Relaxed structures: LiGa23Ge3

A second Li atom was put on Ga sites at different distances from the first, in Li-doped Ga8Ge. All runs used one cell of 27 atoms, in which the atoms and the lattice relaxed.

LiGa23Ge3 (C2), relaxed in PBEsol:
{"group": "C2", "cell": {"a": 8.232, "b": 15.615, "c": 8.33, "beta": 115.54}, "sites": [["Ga", "2a", 0, 0.5184, 0], ["Ga", "4c", 0.0015, 0.4956, 0.6653], ["Ga", "4c", 0.0049, 0.3225, 0.3262], ["Ga", "4c", 0.0088, 0.1546, 0.6669], ["Ga", "4c", 0.159, 0.0009, 0.3212], ["Ga", "4c", 0.1591, 0.6598, 0.3311], ["Ga", "4c", 0.1621, 0.8248, 0.6804], ["Ga", "4c", 0.1668, 0.0157, 0.9945], ["Ga", "4c", 0.1683, 0.6724, 0.0002], ["Ga", "4c", 0.1689, 0.9962, 0.6583], ["Ga", "4c", 0.1692, 0.6559, 0.6636], ["Ga", "4c", 0.1806, 0.8313, 0.3482], ["Ge", "2a", 0, 0.3558, 0], ["Ge", "4c", 0.1694, 0.8429, 0.0104], ["Li", "2a", 0, 0.1806, 0]]}

Li2Ga22Ge3 (P1), close pair, relaxed in PBEsol:
27
Lattice="8.5997 -0.3295 -0.1884 -4.4509 0.1532 -6.6414 -4.5991 8.3964 0.0847" pbc="T T T"
Li 1.287 1.877 -6.769
Ga -1.54 1.977 -6.704
Li -4.376 2.123 -6.646
Ge -6.014 7.581 -6.615
Ga 2.733 0.323 -4.636
Ga -0.133 0.421 -4.573
Ga 2.855 2.989 -4.579
Ga 0.888 5.816 -4.598
Ga -3.025 0.532 -4.498
Ga 0.016 3.145 -4.502
Ga -2.859 3.262 -4.509
Ga -4.881 6.03 -4.451
Ga -1.989 5.958 -4.548
Ga 4.218 0.254 -2.251
Ga 4.367 2.975 -2.343
Ga 1.335 0.367 -2.206
Ga 1.496 3.096 -2.21
Ga -1.393 3.154 -2.203
Ga 2.363 5.795 -2.228
Ga -0.529 5.869 -2.192
Ga -1.513 0.491 -2.135
Ga -3.357 5.978 -2.115
Ga 3.954 4.509 -0.099
Ge 4.205 7.268 -0.111
Ga -1.751 4.627 0.029
Ga 1.065 4.66 -0.035
Ge 1.323 7.386 -0.045

Li2Ga22Ge3 (P1), middle pair, relaxed in PBEsol:
27
Lattice="8.0372 -0.491 -1.1741 -3.332 -0.5259 -7.3846 -4.4933 7.8362 1.4774" pbc="T T T"
Li 1.408 1.605 -7.81
Ga 0.149 4.081 -7.314
Ga -3.887 1.952 -6.72
Ge -1.934 6.919 -6.74
Ga -5.135 4.502 -6.232
Li 4.02 -0.704 -5.885
Ga 1.289 -0.524 -5.68
Ge -7.222 7.145 -5.706
Ga 2.773 1.858 -5.431
Ga 0.042 2.055 -5.384
Ga -1.263 -0.361 -4.894
Ga 0.79 4.582 -4.71
Ga -1.979 4.755 -4.615
Ga -2.462 2.126 -4.307
Ga -4.495 4.887 -3.629
Ga 5.487 -0.489 -3.538
Ga 2.724 -0.433 -3.41
Ga 3.423 2.131 -2.85
Ga 0.62 2.385 -2.784
Ga 2.185 4.747 -2.331
Ga -0.572 4.94 -2.229
Ga -1.852 2.52 -1.677
Ga -3.11 4.968 -1.286
Ga -4.283 7.592 -0.987
Ge 3.157 -0.175 -0.775
Ga 1.948 2.299 -0.34
Ga 0.729 4.891 0.134

Li2Ga22Ge3 (P1), far pair, relaxed in PBEsol:
27
Lattice="8.5887 -0.0388 -0.1535 -4.4951 -0.4129 -7.0214 -4.3165 7.9043 0.5172" pbc="T T T"
Ga -3.033 4.523 -6.661
Ga -0.207 4.503 -6.657
Ga -5.926 4.465 -6.62
Ge -3.135 7.081 -6.515
Ge -6.02 7.085 -6.22
Ga 2.784 0.021 -4.982
Ga -0.037 0.155 -4.78
Ga 2.717 2.658 -4.772
Ga -3.023 2.717 -4.732
Ga -0.186 2.706 -4.736
Ga -3.091 0.075 -4.555
Ga 1.347 5.161 -4.309
Li -4.384 5.262 -4.287
Ga -1.542 5.193 -4.221
Ga 4.202 2.646 -2.515
Ga 1.32 2.47 -2.419
Ga -1.529 2.572 -2.371
Ga 4.16 0.037 -2.199
Ga 2.82 5.01 -1.977
Ga -2.879 7.612 -1.988
Ga 2.762 7.722 -1.994
Ga -0.031 5.188 -1.918
Ga -2.937 4.958 -1.831
Ga 2.822 2.3 -0.078
Li 5.663 2.336 -0.081
Ga -0.043 2.352 -0.015
Ge 4.286 7.531 0.227

Ga8Ge (C2), relaxed in PBEsol:
{"group": "C2", "cell": {"a": 8.413, "b": 15.685, "c": 8.474, "beta": 119.69}, "sites": [["Ga", "2a", 0, 0.1639, 0], ["Ga", "2a", 0, 0.5027, 0], ["Ga", "4c", 0.0003, 0.3334, 0.6678], ["Ga", "4c", 0.0005, 0.1625, 0.334], ["Ga", "4c", 0.0005, 0.5042, 0.334], ["Ga", "4c", 0.1661, 0.6625, 0.6659], ["Ga", "4c", 0.1661, 0.0042, 0.6659], ["Ga", "4c", 0.1662, 0.8334, 0.3321], ["Ga", "4c", 0.1666, 0.0027, 0.9999], ["Ga", "4c", 0.1666, 0.6639, 0.9999], ["Ga", "4c", 0.1671, 0.8334, 0.6679], ["Ga", "4c", 0.1672, 0.0042, 0.3341], ["Ga", "4c", 0.1672, 0.6625, 0.3341], ["Ge", "2a", 0, 0.3333, 0], ["Ge", "4c", 0.1668, 0.8333, 0.0002]]}
